Relaxed structures: Co5Ge2Si3

Biaxial strain was applied to Co5Ge2Si3 in the (001) plane. Positive strain is tensile. Indices refer to the conventional cell of the ordered crystal (C2/m). On the cubic axes of the simpler crystal in which Si and Ge aren't told apart, (001) is of the type {221}. The atoms and the rest of the lattice relaxed, so that the only stress is the imposed one.

Co5Ge2Si3 (C2/m), -1.5% biaxial strain in the (001) plane, spin-polarized, relaxed in PBEsol:
{"group": "C2/m", "cell": {"a": 12.546, "b": 3.8, "c": 4.884, "beta": 109.25}, "sites": [["Co", "2b", 0, 0.5, 0], ["Co", "4i", 0.0896, 0, 0.41], ["Co", "4i", 0.188, 0.5, 0.8126], ["Ge", "4i", 0.2004, 0.5, 0.3077], ["Si", "2d", 0, 0.5, 0.5], ["Si", "4i", 0.0977, 0, 0.9082]]}

Co5Ge2Si3 (C2/m), -0.75% biaxial strain in the (001) plane, spin-polarized, relaxed in PBEsol:
{"group": "C2/m", "cell": {"a": 12.642, "b": 3.829, "c": 4.839, "beta": 109.69}, "sites": [["Co", "2b", 0, 0.5, 0], ["Co", "4i", 0.0889, 0, 0.4111], ["Co", "4i", 0.1872, 0.5, 0.8148], ["Ge", "4i", 0.2003, 0.5, 0.3112], ["Si", "2d", 0, 0.5, 0.5], ["Si", "4i", 0.098, 0, 0.9112]]}

Co5Ge2Si3 (C2/m), +0.75% biaxial strain in the (001) plane, spin-polarized, relaxed in PBEsol:
{"group": "C2/m", "cell": {"a": 12.833, "b": 3.887, "c": 4.777, "beta": 110.75}, "sites": [["Co", "2b", 0, 0.5, 0], ["Co", "4i", 0.0879, 0, 0.4139], ["Co", "4i", 0.1857, 0.5, 0.8205], ["Ge", "4i", 0.1998, 0.5, 0.3186], ["Si", "2d", 0, 0.5, 0.5], ["Si", "4i", 0.0987, 0, 0.9168]]}

Co5Ge2Si3 (C2/m), +1.5% biaxial strain in the (001) plane, spin-polarized, relaxed in PBEsol:
{"group": "C2/m", "cell": {"a": 12.929, "b": 3.916, "c": 4.757, "beta": 111.33}, "sites": [["Co", "2b", 0, 0.5, 0], ["Co", "4i", 0.0876, 0, 0.4153], ["Co", "4i", 0.1847, 0.5, 0.8242], ["Ge", "4i", 0.1992, 0.5, 0.3229], ["Si", "2d", 0, 0.5, 0.5], ["Si", "4i", 0.0991, 0, 0.9194]]}

Co5Ge2Si3 (C2/m), +1.5% biaxial strain in the (001) plane, other dimensions held, spin-polarized, relaxed in PBEsol:
{"group": "C2/m", "cell": {"a": 12.929, "b": 3.916, "c": 4.812, "beta": 110.47}, "sites": [["Co", "2b", 0, 0.5, 0], ["Co", "4i", 0.0875, 0, 0.4139], ["Co", "4i", 0.1839, 0.5, 0.8221], ["Ge", "4i", 0.1996, 0.5, 0.32], ["Si", "2d", 0, 0.5, 0.5], ["Si", "4i", 0.098, 0, 0.9163]]}
